Crystal record: La2H2Cl3I (P3m1)

The starting structure is a calculated one from the Open Quantum Materials Database.

How was it computed?
We optimised the atoms and lattice with plane-wave rVV10 in our DFT code, keeping the symmetry. We then ran the hybrid HSE06+D3(BJ) (VASP) on the result. For comparison we relaxed it with the machine-learned potential PET-MAD-S 1.6+D3(BJ).

Computing times, on virtual CPUs of a shared AMD EPYC server
Method | k-points | One run
rVV10 (our DFT code) | 7×7×2 | 32 s on 1 CPU
TM (VASP) | 7×7×2 | not given
r2SCAN+D3(BJ) (VASP) | 7×7×2 | not given
HSE06+D3(BJ) (VASP) | 4×4×1 | not given
SCAN0 (VASP) | 4×4×1 | not given
HSE06+D3(BJ) (our DFT code) | 5×5×2 | 2.3 min on 2 CPUs
PET-MAD-S 1.6+D3(BJ) | n/a | under 1 s on 1 CPU
One run is the wall time to compute the 8-atom cell from scratch, at fixed geometry with those k-points, plus any analysis of its bands, orbitals and charges, which differs between methods. Semilocal runs correct the energies, forces and stresses of HSE06+D3(BJ) (our DFT code) for a coarse k-mesh, and a single run's time leaves them out.

Spin-orbit coupling is left out of the properties listed below, though the crystal holds I. The formation energy's elemental references include the I2 molecule. The geometry comes from the rVV10 functional, which tends to make lattice constants too large, by up to about 3%.

What does the calculation predict?
Property | Method and value
Band gap (eV) | rVV10 gives 2.93, HSE06+D3(BJ) gives 4.49
Formation energy (eV/atom) | rVV10 gives −1.908, PET-MAD-S 1.6+D3(BJ) gives −2.047
Volume per atom (Å³) | rVV10 gives 24.51, PET-MAD-S 1.6+D3(BJ) gives 24.24
Bulk modulus (GPa) | PET-MAD-S 1.6+D3(BJ) gives 25

In rVV10 the gap is indirect; the valence edge is mainly I p; the conduction edge is mainly La f.

What is known of its stability?
At 0 K, rVV10 finds no imaginary vibration at the zone centre.

Where are the atoms?
{"space_group": "P3m1 (No. 156)", "abc_angstrom": [4.116, 4.116, 13.368], "angles": [90, 90, 120], "sites": [["H", "1b", 0.3333, 0.6667, 0.479], ["H", "1c", 0.6667, 0.3333, 0.0068], ["Cl", "1b", 0.3333, 0.6667, 0.1419], ["Cl", "1c", 0.6667, 0.3333, 0.3461], ["Cl", "1c", 0.6667, 0.3333, 0.6117], ["I", "1b", 0.3333, 0.6667, 0.8409], ["La", "1a", 0, 0, 0.0111], ["La", "1a", 0, 0, 0.4788]]}